Relaxed structures: LiTiS2

The amount of As in LiTiS2 was varied, by putting it in place of one S atom in cells of 36, 16 and 8 atoms. In each cell the atoms and the lattice relaxed.

As substituting for S in LiTiS2 (P-3m1), 5.56% As, relaxed in PBEsol (GPAW):
{"group": "R3m", "cell": {"a": 10.198, "c": 18.588}, "sites": [["As", "3a", 0, 0, 0.3599], ["Li", "9b", 0.2176, 0.4351, 0.9426], ["Li", "9b", 0.2217, 0.4434, 0.2781], ["Li", "9b", 0.222, 0.444, 0.6116], ["S", "3a", 0, 0, 0.0328], ["S", "3a", 0, 0, 0.6989], ["S", "9b", 0.1105, 0.221, 0.8566], ["S", "9b", 0.1107, 0.5553, 0.1904], ["S", "9b", 0.1109, 0.2219, 0.1902], ["S", "18c", 0, 0.3342, 0.3662], ["Ti", "9b", 0.2209, 0.1105, 0.4447], ["Ti", "9b", 0.2216, 0.1108, 0.7777], ["Ti", "9b", 0.2219, 0.1109, 0.1118]]}

As substituting for S in LiTiS2 (P-3m1), 12.5% As, relaxed in PBEsol (GPAW):
{"group": "P3m1", "cell": {"a": 6.83, "c": 6.217}, "sites": [["As", "1b", "1/3", "2/3", 0.7489], ["Li", "1c", "2/3", "1/3", 0.5032], ["Li", "3d", 0.1605, 0.321, 0.4956], ["S", "1a", 0, 0, 0.2353], ["S", "3d", 0.3337, 0.1669, 0.7685], ["S", "3d", 0.5003, 0.0007, 0.2374], ["Ti", "1c", "2/3", "1/3", 0.001], ["Ti", "3d", 0.1683, 0.3367, 0.0023]]}

As substituting for S in LiTiS2 (P-3m1), 25% As, relaxed in PBEsol (GPAW):
8
Lattice="3.4035 0 0 -1.7018 2.9475 0 0 0 12.6916" pbc="T T T"
S 0 1.965 1.412
Li 0 0 3.043
As 1.702 0.983 4.84
Ti 0 0 6.488
S 0 1.965 7.929
Li 0 0 9.571
S 1.702 0.983 11.181
Ti 0 0 12.647
